Relaxed structures: BaPb3Te4

In BaPb3Te4, every Pb atom was replaced by Sr, Cd or Sn. Each began in the structure of BaPb3Te4, and the atoms and the lattice relaxed within its symmetry.

BaSr3Te4 (Cmmm), relaxed in PBEsol:
{"group": "Cmmm", "cell": {"a": 9.469, "b": 13.388, "c": 4.733}, "sites": [["Ba", "2a", 0, 0, 0], ["Sr", "2b", 0, 0.5, 0], ["Sr", "4f", 0.25, 0.25, 0.5], ["Te", "4h", 0.2415, 0.5, 0.5], ["Te", "4i", 0, 0.2542, 0]]}

BaCd3Te4 (Cmmm), unstable to distortion according to a learned potential, relaxed in PBEsol:
{"group": "Cmmm", "cell": {"a": 8.888, "b": 12.402, "c": 4.443}, "sites": [["Ba", "2a", 0, 0, 0], ["Cd", "2b", 0, 0.5, 0], ["Cd", "4f", 0.25, 0.25, 0.5], ["Te", "4h", 0.2229, 0.5, 0.5], ["Te", "4i", 0, 0.2669, 0]]}

BaSn3Te4 (Cmmm), unstable to distortion according to a learned potential, relaxed in PBEsol:
{"group": "Cmmm", "cell": {"a": 9.207, "b": 12.951, "c": 4.557}, "sites": [["Ba", "2a", 0, 0, 0], ["Sn", "2b", 0, 0.5, 0], ["Sn", "4f", 0.25, 0.25, 0.5], ["Te", "4h", 0.2331, 0.5, 0.5], ["Te", "4i", 0, 0.2588, 0]]}

BaSn3Te4 (Cmmm), held on the lattice of BaPb3Te4, relaxed in r2SCAN:
{"group": "Cmmm", "cell": {"a": 9.452, "b": 13.35, "c": 4.718}, "sites": [["Ba", "2a", 0, 0, 0], ["Sn", "2b", 0, 0.5, 0], ["Sn", "4f", 0.25, 0.25, 0.5], ["Te", "4h", 0.2331, 0.5, 0.5], ["Te", "4i", 0, 0.2588, 0]]}

BaSn3Te4 (Cmmm), held on the lattice of BaPb3Te4, relaxed in PBEsol:
{"group": "Cmmm", "cell": {"a": 9.315, "b": 13.15, "c": 4.645}, "sites": [["Ba", "2a", 0, 0, 0], ["Sn", "2b", 0, 0.5, 0], ["Sn", "4f", 0.25, 0.25, 0.5], ["Te", "4h", 0.233, 0.5, 0.5], ["Te", "4i", 0, 0.2588, 0]]}
